Relaxed structures: Zr2Al

Biaxial strain was applied to Zr2Al in the (001) plane. Positive strain is tensile. The atoms and the rest of the lattice relaxed, so that the only stress is the imposed one.

Zr2Al (I4/mcm), -0.8% biaxial strain in the (001) plane, relaxed in PBEsol (VASP):
{"group": "I4/mcm", "cell": {"a": 6.731, "c": 5.375}, "sites": [["Al", "4a", 0, 0, 0.25], ["Zr", "8h", 0.151, 0.349, 0]]}

Zr2Al (I4/mcm), +0.8% biaxial strain in the (001) plane, relaxed in PBEsol (VASP):
{"group": "I4/mcm", "cell": {"a": 6.84, "c": 5.262}, "sites": [["Al", "4a", 0, 0, 0.25], ["Zr", "8h", 0.1511, 0.3489, 0]]}

Zr2Al (I4/mcm), +1.6% biaxial strain in the (001) plane, relaxed in PBEsol (VASP):
{"group": "I4/mcm", "cell": {"a": 6.894, "c": 5.205}, "sites": [["Al", "4a", 0, 0, 0.25], ["Zr", "8h", 0.1511, 0.3489, 0]]}

Zr2Al (I4/mcm), +1.6% biaxial strain in the (001) plane, other dimensions held, relaxed in PBEsol (VASP):
{"group": "I4/mcm", "cell": {"a": 6.894, "c": 5.318}, "sites": [["Al", "4a", 0, 0, 0.25], ["Zr", "8h", 0.1512, 0.3488, 0]]}
